Trigonal MgCd6SeTe6 from first principles

The starting structure is that of CdTe (F-43m), with 1/7 of the Te replaced by Se and 1/7 of the Cd replaced by Mg in one ordered arrangement.

The geometry is from r2SCAN (our DFT code, 500 eV cutoff) under symmetry constraints. Values from the hybrid HSE06 (our DFT code) follow a separate relaxation.

Computing times, on virtual CPUs of a shared AMD EPYC server
Method | k-points | One run
r2SCAN (our DFT code) | 7×7×7 | 3.2 min on 4 CPUs
TM (VASP) | 7×7×7 | not given
r2SCAN0 (our DFT code) | 4×4×4 | 4.7 min on 12 CPUs
HSE06 (our DFT code) | 4×4×4 | 4.9 min on 8 CPUs
One run is the wall time to compute the 14-atom cell from scratch, at fixed geometry with those k-points, plus any analysis of its bands, orbitals and charges, which differs between methods. Semilocal runs correct the energies, forces and stresses of r2SCAN0 (our DFT code) and HSE06 (our DFT code) for a coarse k-mesh, and a single run's time leaves them out.

Spin-orbit coupling is left out of the properties listed below, though the crystal holds Te. For the thermal conductivity, force constants were fitted to randomly displaced supercells, with k-meshes of their own, for the phonons' Boltzmann equation with three-phonon, four-phonon and isotope scattering. The crystal is perfect, ordered and at its 0 K volume, and conduction and scattering by electrons are left out. With r2SCAN or PBEsol, half of about 90 measured crystals came within a fifth and nine in ten within a factor of 2, not counting the softest and most anharmonic, for which no value is given. Where no program gave Born charges under r2SCAN, PBEsol's were used, which in eleven tests changed a value by up to 4%. A random alloy can conduct several times less than an ordered one, and tens of times less if its masses differ widely. A learned potential lacks long-range dipole forces, and is typically 10 to 25% from DFT. The HSE06 k-mesh is coarse, which can put its gap about 0.05 eV off.

The crystal is trigonal (R3m). Its primitive cell in extended XYZ format, in Å:
14
Lattice="4.5798 0 0 -2.2899 -3.9662 0 0 2.6441 -26.1895" pbc="T T T"
Mg 2.29 -1.322 -25.971
Se 0 0 -25.363
Cd 2.29 -1.322 -3.574
Cd 0 -2.644 -7.393
Cd 0 0 -11.216
Cd 2.29 -1.322 -15.04
Cd 2.29 1.322 -18.863
Cd 0 0 -22.696
Te 0 0 -2.582
Te 2.29 -1.322 -6.408
Te 0 -2.644 -10.23
Te 0 0 -14.054
Te 2.29 -1.322 -17.878
Te 2.29 1.322 -21.7

Band gap (eV): r2SCAN gives 1.24, HSE06 gives 1.57
Formation energy (eV/atom): r2SCAN gives −0.671, HSE06 gives −0.693
Volume per atom (Å³): r2SCAN gives 33.98, HSE06 gives 34.07
Mean lattice thermal conductivity at 300 K (W/(m K)): r2SCAN gives 4.03

In r2SCAN the gap is direct; the valence edge is mainly Te p; the conduction edge is mainly Cd s and Te s. r2SCAN0 typically makes a semiconductor's gap 0.7 eV too wide. The hybrid r2SCAN0 in our DFT code disagrees on the band gap, giving 2.53 eV. Local-orbital LDA in the program CP2K disagrees on the band gap, giving 0.69 eV.

At 0 K, r2SCAN finds no imaginary vibration at the zone centre.